Relaxed structures: Ge

Films of Ge with (110) faces were cut to different thicknesses. Hydrogen caps every broken bond. The in-plane lattice was held at the bulk's, and all atoms relaxed.

The (110) surface of Ge (Ia-3), 4.9 Å film, hydrogen-capped, relaxed in PBEsol (GPAW):
16
Lattice="6.0174 0 0 -2.0058 5.6733 0 0 0 19.2803" pbc="T T F"
H -0.012 2.006 6.244
H 3.589 2.706 6.56
H 1.235 0.24 7.167
Ge 4.862 2.173 7.284
H 2.817 4.485 7.762
Ge 4.293 0.124 8.439
Ge 1.883 0.077 8.583
Ge -0.552 3.425 9.257
Ge 1.408 2.039 10.023
Ge 3.457 3.219 10.697
Ge 2.697 5.507 10.842
H 1.283 5.569 11.518
Ge 0.428 1.053 11.997
H 3.826 2.663 12.113
H 1.355 0.031 12.72
H -0.11 2.076 13.036

The (110) surface of Ge (Ia-3), 7.4 Å film, hydrogen-capped, relaxed in PBEsol (GPAW):
20
Lattice="6.0174 0 0 -2.0058 5.6733 0 0 0 21.7374" pbc="T T F"
H -0.084 1.949 6.341
H 3.489 2.577 6.616
H 1.284 0.073 7.021
Ge 4.771 2.095 7.364
H 2.857 4.408 7.837
Ge 4.255 0.018 8.505
Ge -0.162 5.667 8.481
Ge -0.641 3.395 9.312
Ge 1.363 1.985 9.867
Ge 3.386 3.094 10.799
Ge 2.631 5.416 10.938
Ge 0.643 0.852 11.871
Ge 0.641 5.115 12.425
Ge 3.769 2.818 13.233
Ge 0.162 2.843 13.256
H 3.16 4.102 13.9
Ge 3.252 0.741 14.373
H 0.721 2.763 14.717
H 4.534 0.26 15.122
H 2.09 0.887 15.397

The (110) surface of Ge (Ia-3), 9.8 Å film, hydrogen-capped, relaxed in PBEsol (GPAW):
24
Lattice="6.0174 0 0 -2.0058 5.6733 0 0 0 24.1946" pbc="T T F"
H -0.028 2.061 6.354
H 3.553 2.703 6.634
H 1.23 0.142 7.083
Ge 4.823 2.184 7.379
H 2.854 4.464 7.716
Ge 4.275 0.064 8.421
Ge 1.862 0.049 8.514
Ge -0.583 3.443 9.366
Ge 1.407 2.023 9.942
Ge 3.44 3.152 10.864
Ge 2.64 5.462 10.851
Ge 0.608 0.877 11.925
Ge 0.624 5.121 12.27
Ge 0.258 2.892 13.344
Ge 3.831 2.875 13.33
Ge 3.444 0.583 14.252
Ge 3.44 4.853 14.828
Ge 1.432 0.354 15.68
Ge 0.641 2.634 15.773
H -0.754 2.76 16.478
Ge 2.457 3.857 16.816
H -0.276 5.462 17.112
H 3.37 2.832 17.56
H 1.952 4.915 17.84
